Relaxed structures: GaN

Biaxial strain was applied to GaN in the (0001) plane. Positive strain is tensile. The atoms and the rest of the lattice relaxed, so that the only stress is the imposed one.

GaN (P63mc), relaxed in rSCAN (GPAW):
{"group": "P6_3mc", "cell": {"a": 3.213, "c": 5.225}, "sites": [["Ga", "2b", "1/3", "2/3", 0.501], ["N", "2b", "1/3", "2/3", 0.124]]}

GaN (P63mc), -1% biaxial strain in the (0001) plane, relaxed in PBEsol (VASP):
{"group": "P6_3mc", "cell": {"a": 3.15, "c": 5.208}, "sites": [["Ga", "2b", "1/3", "2/3", 0.4995], ["N", "2b", "1/3", "2/3", 0.1255]]}

GaN (P63mc), -1% biaxial strain in the (0001) plane, relaxed in rSCAN (GPAW):
{"group": "P6_3mc", "cell": {"a": 3.181, "c": 5.255}, "sites": [["Ga", "2b", "1/3", "2/3", 0.4996], ["N", "2b", "1/3", "2/3", 0.1254]]}

GaN (P63mc), -1% biaxial strain in the (0001) plane, relaxed in PBE (CP2K):
{"group": "P6_3mc", "cell": {"a": 3.197, "c": 5.282}, "sites": [["Ga", "2b", "1/3", "2/3", 0.4997], ["N", "2b", "1/3", "2/3", 0.1253]]}

GaN (P63mc), -0.5% biaxial strain in the (0001) plane, relaxed in PBEsol (VASP):
{"group": "P6_3mc", "cell": {"a": 3.166, "c": 5.196}, "sites": [["Ga", "2b", "1/3", "2/3", 0.5002], ["N", "2b", "1/3", "2/3", 0.1248]]}

GaN (P63mc), -0.5% biaxial strain in the (0001) plane, relaxed in rSCAN (GPAW):
{"group": "P6_3mc", "cell": {"a": 3.197, "c": 5.24}, "sites": [["Ga", "2b", "1/3", "2/3", 0.5003], ["N", "2b", "1/3", "2/3", 0.1247]]}

GaN (P63mc), -0.5% biaxial strain in the (0001) plane, relaxed in PBE (CP2K):
{"group": "P6_3mc", "cell": {"a": 3.213, "c": 5.27}, "sites": [["Ga", "2b", "1/3", "2/3", 0.5003], ["N", "2b", "1/3", "2/3", 0.1247]]}

GaN (P63mc), +0.5% biaxial strain in the (0001) plane, relaxed in PBEsol (VASP):
{"group": "P6_3mc", "cell": {"a": 3.197, "c": 5.171}, "sites": [["Ga", "2b", "1/3", "2/3", 0.5014], ["N", "2b", "1/3", "2/3", 0.1236]]}

GaN (P63mc), +0.5% biaxial strain in the (0001) plane, relaxed in rSCAN (GPAW):
{"group": "P6_3mc", "cell": {"a": 3.229, "c": 5.21}, "sites": [["Ga", "2b", "1/3", "2/3", 0.5017], ["N", "2b", "1/3", "2/3", 0.1233]]}

GaN (P63mc), +0.5% biaxial strain in the (0001) plane, relaxed in PBE (CP2K):
{"group": "P6_3mc", "cell": {"a": 3.246, "c": 5.246}, "sites": [["Ga", "2b", "1/3", "2/3", 0.5015], ["N", "2b", "1/3", "2/3", 0.1235]]}

GaN (P63mc), +1% biaxial strain in the (0001) plane, relaxed in PBEsol (VASP):
{"group": "P6_3mc", "cell": {"a": 3.213, "c": 5.159}, "sites": [["Ga", "2b", "1/3", "2/3", 0.502], ["N", "2b", "1/3", "2/3", 0.123]]}

GaN (P63mc), +1% biaxial strain in the (0001) plane, relaxed in rSCAN (GPAW):
{"group": "P6_3mc", "cell": {"a": 3.246, "c": 5.195}, "sites": [["Ga", "2b", "1/3", "2/3", 0.5024], ["N", "2b", "1/3", "2/3", 0.1226]]}

GaN (P63mc), +1% biaxial strain in the (0001) plane, relaxed in PBE (CP2K):
{"group": "P6_3mc", "cell": {"a": 3.262, "c": 5.235}, "sites": [["Ga", "2b", "1/3", "2/3", 0.502], ["N", "2b", "1/3", "2/3", 0.123]]}

GaN (P63mc), +1% biaxial strain in the (0001) plane, other dimensions held, relaxed in PBEsol (VASP):
{"group": "P6_3mc", "cell": {"a": 3.213, "c": 5.184}, "sites": [["Ga", "2b", "1/3", "2/3", 0.5016], ["N", "2b", "1/3", "2/3", 0.1234]]}

GaN (P63mc), +1% biaxial strain in the (0001) plane, other dimensions held, relaxed in rSCAN (GPAW):
{"group": "P6_3mc", "cell": {"a": 3.246, "c": 5.225}, "sites": [["Ga", "2b", "1/3", "2/3", 0.5019], ["N", "2b", "1/3", "2/3", 0.1231]]}

GaN (P63mc), +1% biaxial strain in the (0001) plane, other dimensions held, relaxed in PBE (CP2K):
{"group": "P6_3mc", "cell": {"a": 3.262, "c": 5.259}, "sites": [["Ga", "2b", "1/3", "2/3", 0.5017], ["N", "2b", "1/3", "2/3", 0.1233]]}
